Orthorhombic Eu2Fe2CoGe5 from first principles

The starting structure is that of Sm2Co3Ge5 (C2/c), with Sm replaced by Eu, and the Co on one of its sites replaced by Fe.

VASP relaxed the atoms and the lattice in PBE+U, with PBE PAW potentials (Fe_pv, Co, Ge_d, Eu), a 520 eV cutoff, Gaussian smearing of 0.1 eV, U = 6 eV on Eu f and 5×5×5 k-points along the computed cell's own vectors. The spins are collinear and spin–orbit coupling is left out, so no moment has an orbital part. An atom's moment is the part within a sphere round it, so the atoms' moments needn't add up to the cell's. In a test, such moments on V to Ni lay typically 0.2 to 0.4 μB from measured ordered moments. In a test, a search of spin orders like the one below ended with antiparallel spins for three in four known antiferromagnets, and with parallel ones for seven in eight ferromagnets.

Computing times, on virtual CPUs of a shared Intel Xeon server
Method | k-points | Work | Runs | Total CPU time
PBE+U (VASP) | 5×5×5 | 1 cell of 20 atoms, relaxed | 5 | 61 h
A total includes any relaxation, mostly from another method's geometry, and further runs for band edges, spin states, other properties or references, whose cells and meshes can differ.

The PBE+U formation energy is against the pure elements, each relaxed by the same method, and has no fitted corrections. In a test on known compounds, such values lay typically 0.05 eV per atom from measured enthalpies, and over 0.18 in one case of ten. It doesn't show whether the crystal is stable against other compounds.

The crystal is orthorhombic (Ibam). Its 20-atom cell in POSCAR format:
Eu2Fe2CoGe5
1.0
5.712 -6.1747 0.0116
5.712 6.1747 0.0116
-2.9546 0 4.9908
Fe Co Ge Eu
4 2 10 4
Direct
0.5528 0.2685 0.4106
0.7315 0.4472 0.0894
0.4472 0.7315 0.5894
0.2685 0.5528 0.9106
0 0 0.25
0 0 0.75
0.2603 0.0798 0.17
0.9202 0.7397 0.33
0.7397 0.9202 0.83
0.0798 0.2603 0.67
0.7851 0.2149 0.25
0.2149 0.7851 0.75
0.5 0.5 0.25
0.5 0.5 0.75
0.2149 0.7851 0.25
0.7851 0.2149 0.75
0.5933 0.8722 0.2327
0.1278 0.4067 0.2673
0.4067 0.1278 0.7673
0.8722 0.5933 0.7327

Spin moments in μB, in the same order of atoms:
PBE+U: −1.49 −1.49 −1.49 −1.49 0.50 0.50 0.02 0.02 0.02 0.02 0.02 0.02 0.06 0.06 0.02 0.02 6.69 6.69 6.69 6.69

Net spin moment of the 20-atom cell: PBE+U gives 23.69 μB
Formation energy: PBE+U gives −0.308 eV/atom
Volume: PBE+U gives 17.62 Å³ per atom

In PBE+U the state given has antiparallel spins that don't cancel, and no gap or one of under 0.1 eV. Its spins started with sizes of 3 μB on Fe, 2.5 μB on Co and 7 μB on Eu. The crystal was first relaxed from a start with the spin of Eu opposed to those of the 3d metals, and two other patterns of signs were then tried at that geometry. The first state is the one given. The nearest other had antiparallel spins that don't cancel, with a net moment of 32.11 μB for this cell, and lay 19 meV per atom of Co, Eu or Fe above it. An order that wasn't tried may lie lower. The relaxation kept the symmetry of the atoms and their starting spins. Any distortions of under 0.02 Å were then averaged out. The crystal started in the space group C2/c and ended in Ibam.